Relaxed structures: TaSi4C5

In TaSi4C5, one C atom in 20 (site 3 of 5) was replaced by N or As. All runs used one cell of 40 atoms, in which the atoms and the lattice relaxed.

N substituting for C (site 3 of 5) in TaSi4C5 (R3m), 1 in 20, relaxed in PBEsol:
{"group": "R3m", "cell": {"a": 6.236, "c": 39.223}, "sites": [["C", "3a", 0, 0, 0.0969], ["C", "3a", 0, 0, 0.4943], ["C", "3a", 0, 0, 0.7002], ["C", "3a", 0, 0, 0.9063], ["C", "9b", 0, 0.5, 0.494], ["C", "9b", 0, 0.5, 0.0972], ["C", "9b", 0.0022, 0.5011, 0.9066], ["C", "9b", 0.1673, 0.3345, 0.6366], ["C", "9b", 0.1673, 0.3345, 0.0331], ["N", "3a", 0, 0, 0.3034], ["Si", "3a", 0, 0, 0.146], ["Si", "3a", 0, 0, 0.3518], ["Si", "3a", 0, 0, 0.7488], ["Si", "3a", 0, 0, 0.9538], ["Si", "9b", 0.0006, 0.5003, 0.3515], ["Si", "9b", 0.0011, 0.5005, 0.1462], ["Si", "9b", 0.1672, 0.3344, 0.082], ["Si", "9b", 0.1698, 0.3397, 0.2868], ["Ta", "3a", 0, 0, 0.5495], ["Ta", "9b", 0.1667, 0.3334, 0.8821]]}

As substituting for C (site 3 of 5) in TaSi4C5 (R3m), 1 in 20, relaxed in PBEsol:
{"group": "R3m", "cell": {"a": 6.327, "c": 39.607}, "sites": [["As", "3a", 0, 0, 0.303], ["C", "3a", 0, 0, 0.099], ["C", "3a", 0, 0, 0.4934], ["C", "3a", 0, 0, 0.7002], ["C", "3a", 0, 0, 0.9054], ["C", "9b", 0.0015, 0.5008, 0.4942], ["C", "9b", 0.0065, 0.5032, 0.7019], ["C", "9b", 0.1672, 0.3344, 0.4309], ["C", "9b", 0.1677, 0.3354, 0.2374], ["C", "9b", 0.168, 0.336, 0.6362], ["Si", "3a", 0, 0, 0.1472], ["Si", "3a", 0, 0, 0.3595], ["Si", "3a", 0, 0, 0.7489], ["Si", "3a", 0, 0, 0.9531], ["Si", "9b", 0.0007, 0.5003, 0.3517], ["Si", "9b", 0.0039, 0.502, 0.7502], ["Si", "9b", 0.1667, 0.3334, 0.4795], ["Si", "9b", 0.1901, 0.3803, 0.2837], ["Ta", "3a", 0, 0, 0.5477], ["Ta", "9b", 0.1668, 0.3336, 0.8818]]}
